Relaxed structures: InS

Shear strain was applied to InS between [010] and [001]. The strain is the decrease of the right angle between them, in hundredths of a radian. Only the atoms relaxed in the strained cells.

InS (Pnnm), relaxed in r2SCAN (VASP):
{"group": "Pnnm", "cell": {"a": 4.703, "b": 10.666, "c": 3.962}, "sites": [["In", "4g", 0.124, 0.1194, 0], ["S", "4g", 0.0418, 0.6555, 0]]}

InS (Pnnm), +1.5% shear strain between [010] and [001], relaxed in r2SCAN (VASP):
{"group": "P2_1/c", "cell": {"a": 3.963, "b": 4.704, "c": 11.323, "beta": 109.62}, "sites": [["In", "4e", 0.1222, 0.624, 0.6193], ["S", "4e", 0.3426, 0.0418, 0.3445]]}

InS (Pnnm), +1.5% shear strain between [010] and [001], relaxed in PBEsol (VASP):
{"group": "P2_1/c", "cell": {"a": 3.949, "b": 4.37, "c": 11.347, "beta": 109.51}, "sites": [["In", "4e", 0.1228, 0.6196, 0.62], ["S", "4e", 0.3475, 0.0098, 0.3493]]}

InS (Pnnm), +3% shear strain between [010] and [001], relaxed in r2SCAN (VASP):
{"group": "P2_1/c", "cell": {"a": 3.963, "b": 4.704, "c": 11.268, "beta": 108.86}, "sites": [["In", "4e", 0.1254, 0.6242, 0.6193], ["S", "4e", 0.3405, 0.0417, 0.3445]]}

InS (Pnnm), +3% shear strain between [010] and [001], relaxed in PBEsol (VASP):
{"group": "P2_1/c", "cell": {"a": 3.95, "b": 4.37, "c": 11.292, "beta": 108.75}, "sites": [["In", "4e", 0.3744, 0.1195, 0.88], ["S", "4e", 0.1543, 0.5098, 0.1507]]}

InS (Pnnm), +4.5% shear strain between [010] and [001], relaxed in r2SCAN (VASP):
{"group": "P2_1/c", "cell": {"a": 3.964, "b": 4.704, "c": 11.213, "beta": 108.1}, "sites": [["In", "4e", 0.3726, 0.1245, 0.8808], ["S", "4e", 0.161, 0.5414, 0.1555]]}

InS (Pnnm), +4.5% shear strain between [010] and [001], relaxed in PBEsol (VASP):
{"group": "P2_1/c", "cell": {"a": 3.95, "b": 4.37, "c": 11.237, "beta": 107.98}, "sites": [["In", "4e", 0.1285, 0.6208, 0.6198], ["S", "4e", 0.3437, 0.0088, 0.3493]]}
